Ag2Cu2Al (C2/m)

Ag2Cu2Al was built from Au2Cu2Al (C2/m) by replacing Au by Ag.

We optimised the atoms and lattice with plane-wave r2SCAN in our DFT code, keeping the symmetry. For comparison we relaxed it with PBEsol (our DFT code).

Computing times, on virtual CPUs of a shared AMD EPYC server
Method | k-points | One run
r2SCAN (our DFT code) | 11×11×9 | 95 s on 1 CPU
PBEsol (our DFT code) | 11×11×9 | 68 s on 1 CPU
r2SCAN-L (VASP) | 11×11×9 | not given
r2SCAN+SOC (our DFT code) | 11×11×9 | 98 s on 2 CPUs
HSE06 (our DFT code) | 9×9×7 | 56 s on 6 CPUs
HISS+SOC (our DFT code) | 9×9×7 | 2.3 min on 16 CPUs
One run is the wall time to compute the 5-atom cell from scratch, at fixed geometry with those k-points, plus any analysis of its bands, orbitals and charges, which differs between methods.

The plasma energy is the unscreened one, from the bands' slopes on the Fermi surface, which was sampled on a fine grid of its own, and not on the k-mesh. It is not the plasmon's energy, which is shifted by transitions between bands. Among metals that have been measured, Drude fits to optical data mostly come within 10% of such values for simple and noble metals. They are up to about 40% lower for transition metals and their compounds, and lower still for strongly correlated ones. The mean over directions is a root mean square. The resistivity is only the part that phonons cause in a perfect, ordered crystal, by the Boltzmann equation with harmonic phonons and no thermal expansion. In tests, half of 74 compounds measured 1.1 to 2 times r2SCAN's value, or 1.2 to 2.1 times PBEsol's, in part from their defects. A quarter measured more, carbides often several times as much, and a few about a third less than was computed. The mean over directions is the inverse of the mean conductivity, and is near a polycrystal's value.

data_Ag2Cu2Al
_symmetry_space_group_name_H-M 'C2/m'
_symmetry_Int_Tables_number 12
_cell_length_a 8.597
_cell_length_b 3.823
_cell_length_c 6.014
_cell_angle_alpha 90
_cell_angle_beta 133.26
_cell_angle_gamma 90
loop_
_atom_site_label
_atom_site_fract_x
_atom_site_fract_y
_atom_site_fract_z
Al1 0 0 0
Cu1 0.2009 0 0.586
Ag1 0.4032 0 0.2007

At 0 K, r2SCAN finds no imaginary vibration in a supercell of 160 atoms.

Method | Formation energy (eV/atom) | Volume per atom (Å³) | Resistivity from phonons at 300 K (mean over directions), in μΩ cm | Drude plasma energy (mean over directions), in eV
r2SCAN | −0.010 | 14.40 | 5.25 | 8.46
PBEsol | −0.053 | 14.12 | 4.99 | 8.31

It has no band gap in r2SCAN. It has none in HSE06 or HISS+SOC either.